Y5CoSn3 (P63/mcm)

The starting structure is that of Y5CuPb3 (P63/mcm), with Cu replaced by Co, and Pb replaced by Sn.

Method
VASP relaxed the atoms and the lattice in PBE, with PBE PAW potentials (Co, Y_sv, Sn_d), a 520 eV cutoff, Gaussian smearing of 0.1 eV and 4×4×4 k-points along the computed cell's own vectors. The spins are collinear and spin–orbit coupling is left out, so no moment has an orbital part. An atom's moment is the part within a sphere round it, so the atoms' moments needn't add up to the cell's. In a test, a search of spin orders like the one below ended with antiparallel spins for three in four known antiferromagnets, and with parallel ones for seven in eight ferromagnets.

Computing times, on virtual CPUs of a shared server
Method | k-points | Work | Runs | Total CPU time
PBE (VASP) | 4×4×4 | 1 cell of 18 atoms, relaxed | 3 | 2.9 h
A total includes any relaxation, mostly from another method's geometry, and further runs for band edges, spin states, other properties or references, whose cells and meshes can differ.

The PBE formation energy is against the pure elements, each relaxed by the same method, and has no fitted corrections. In a test on known compounds, such values lay typically 0.05 eV per atom from measured enthalpies, and over 0.18 in one case of ten. It doesn't show whether the crystal is stable against other compounds.

Structure
The crystal is hexagonal, P63/mcm (No. 193), with a = 9.093 Å, c = 6.589 Å. These and the sites are of the conventional cell, and the computed one has 18 atoms.

Element | Site | Position | Spin moment in PBE (μB)
Co | 2b | 0, 0, 0 | 0.48
Y | 6g | 0, 0.2385, 1/4 | −0.06
Y | 4d | 1/3, 2/3, 0 | 0.00
Sn | 6g | 0, 0.5987, 1/4 | 0.02

Results
Net spin moment of the 18-atom cell: PBE gives 0.57 μB
Formation energy: PBE gives −0.649 eV/atom
Volume: PBE gives 26.21 Å³ per atom

In PBE the state given has parallel spins, and no gap or one of under 0.1 eV. Its spins started with sizes of 2.5 μB on Co. The crystal was first relaxed from a start with parallel spins, and one other pattern of signs was then tried at that geometry. The first state is the one given. The other had no atom with a moment of 0.1 μB or more, with a net moment of 0.00 μB for this cell, and lay 17 meV per atom of Co above it. An order that wasn't tried may lie lower. The relaxation kept the symmetry of the atoms and their starting spins. Any distortions of under 0.02 Å were then averaged out.